Relaxed structures: SnPtS2Se2

In SnPtS2Se2, one Sn atom in 4 was replaced by Ga, In or Sb. All runs used one cell of 24 atoms, in which the atoms and the lattice relaxed.

Ga substituting for Sn in SnPtS2Se2 (Pm), 1 in 4, relaxed in PBE+D3(BJ) (VASP):
24
Lattice="-5.1729 0 -6.3887 5.1759 0 -6.3944 5.1744 -7.4363 -0.0028" pbc="T T T"
S 3.922 -5.577 -11.768
Se 1.47 -3.712 -10.789
Se 6.606 -7.361 -10.735
Ga 5.078 -5.577 -9.595
Sn -0.073 -1.819 -9.595
S 3.791 -7.37 -8.418
S 3.791 -3.784 -8.418
Se 6.495 -5.577 -7.434
Se 1.347 -5.577 -7.32
Se 1.355 -1.875 -7.331
Pt 5.151 -7.428 -6.417
Pt 10.308 -7.428 -6.376
Pt -0.041 -3.727 -6.37
Pt 5.151 -3.726 -6.417
S 3.903 -5.577 -5.485
S 3.888 -1.869 -5.467
S -1.286 -1.849 -5.465
Se 1.468 -0.006 -4.398
Se 1.43 -3.793 -4.341
Sn 5.103 -5.577 -3.208
Sn -0.074 -1.899 -3.203
S 3.756 -3.713 -1.976
S -1.418 -0.005 -1.973
Se 1.354 -1.843 -0.939

In substituting for Sn in SnPtS2Se2 (Pm), 1 in 4, relaxed in PBE+D3(BJ) (VASP):
24
Lattice="-5.1929 0 -6.4653 5.1512 0 -6.4361 5.1721 -7.4977 0.0146" pbc="T T T"
S 3.862 -5.623 -11.989
Se 1.426 -3.755 -10.884
Se 1.429 0.001 -10.898
In 5.002 -5.623 -9.666
Sn -0.092 -1.847 -9.682
S 3.714 -3.706 -8.397
S -1.458 -0.042 -8.411
Se 1.334 -5.623 -7.412
Se 6.467 -5.623 -7.39
Se 1.333 -1.864 -7.394
Pt -0.043 -3.746 -6.464
Pt 5.113 -3.742 -6.425
Pt -0.06 -0.007 -6.44
Pt 5.13 -0.002 -6.449
S 3.866 -5.623 -5.495
S -1.294 -1.889 -5.512
S 3.878 -1.859 -5.498
Se 6.619 -7.491 -4.419
Se 1.45 -3.75 -4.448
Sn 5.083 -5.623 -3.22
Sn -0.072 -1.902 -3.231
S 3.761 -3.748 -1.986
S -1.411 -0.001 -2
Se 1.354 -1.884 -0.944

Sb substituting for Sn in SnPtS2Se2 (Pm), 1 in 4, relaxed in PBE+D3(BJ) (VASP):
24
Lattice="-5.2992 0 -6.375 5.3664 0 -6.4325 5.3328 -7.4539 -0.0288" pbc="T T T"
S 4.055 -5.59 -11.962
Se 6.877 -7.452 -10.816
Se 1.542 -3.721 -10.796
Sb 5.287 -5.59 -9.643
Sn -0.028 -1.866 -9.609
S 3.909 -3.688 -8.399
S -1.423 -0.038 -8.371
Se 6.761 -5.59 -7.376
Se 1.402 -5.59 -7.345
Se 1.409 -1.871 -7.34
Pt 0 -3.728 -6.408
Pt 5.341 -3.724 -6.436
Pt 0.008 -0.003 -6.407
Pt 5.333 0.001 -6.437
S 4.073 -5.59 -5.509
S -1.263 -1.852 -5.479
S 4.07 -1.875 -5.508
Se 1.511 -3.729 -4.383
Se 1.509 -0.006 -4.392
Sn 5.278 -5.59 -3.244
Sn -0.062 -1.861 -3.205
S 3.917 -3.727 -2.018
S -1.416 0 -1.989
Se 1.375 -1.856 -0.936
